Monoclinic Pd2Co8Ni from first principles

This crystal was derived from Rh2Co8Ni (C2/m) by replacing Rh by Pd.

Method
r2SCAN: meta-GGA DFT, gave the structure
HSE06: hybrid DFT, at the r2SCAN geometry
PBEsol: plane-wave DFT, relaxed for itself
PET-OMat-S: machine-learned potential, relaxed for itself

Computing times, on virtual CPUs of a shared AMD EPYC server
Method | k-points | One run
r2SCAN | 9×6×9 | 4 min on 2 CPUs
PBEsol | 9×6×9 | 2.3 min on 2 CPUs
HSE06 | 9×6×9 | 5.3 min on 16 CPUs
PET-OMat-S | n/a | under 1 s on 1 CPU
One run is the wall time to compute the 11-atom cell from scratch, at fixed geometry with those k-points, plus any analysis of its bands, orbitals and charges, which differs between methods.

r2SCAN tends to overstate a metal's moments. HSE06 tends to make a metal's bands too wide and its moments too large, so a GGA is often nearer to measurement. The density of states is a broadened average over interpolated bands, and can be 20% or more from the value at the Fermi level itself. Bulk Pd2Co8Ni was computed with parallel spins. At its relaxed geometry under PBEsol, the lower of two antiparallel starts ends about 55 meV per magnetic atom higher, and no other order was tried.

Structure
data_Pd2Co8Ni
_symmetry_space_group_name_H-M 'C2/m'
_symmetry_Int_Tables_number 12
_cell_length_a 12.91
_cell_length_b 3.639
_cell_length_c 5.624
_cell_angle_alpha 90
_cell_angle_beta 104.78
_cell_angle_gamma 90
loop_
_atom_site_label
_atom_site_fract_x
_atom_site_fract_y
_atom_site_fract_z
Co1 0.0834 0 0.4471
Co2 0.8273 0 0.094
Co3 0.6336 0 0.161
Co4 0.4629 0 0.2719
Ni1 0 0 0
Pd1 0.2767 0 0.3559

Properties
Property | r2SCAN | HSE06 | PBEsol | PET-OMat-S
Formation energy (eV/atom) | 0.019 | n/a | 0.053 | 0.042
Spin moment per atom (μB) | 1.49 | 1.57 | 1.35 | n/a
Volume per atom (Å³) | 11.61 | n/a | 11.27 | 11.75
Bulk modulus (GPa) | n/a | n/a | n/a | 173
Density of states within 0.4 eV of E_F (states/eV per atom) | 0.81 | 0.33 | 1.05 | n/a

It has no band gap in r2SCAN, and the states at the Fermi level are mainly Co d. It has none in HSE06 either.

Stability
At 0 K, PET-OMat-S finds no imaginary vibration in a supercell of 22 atoms.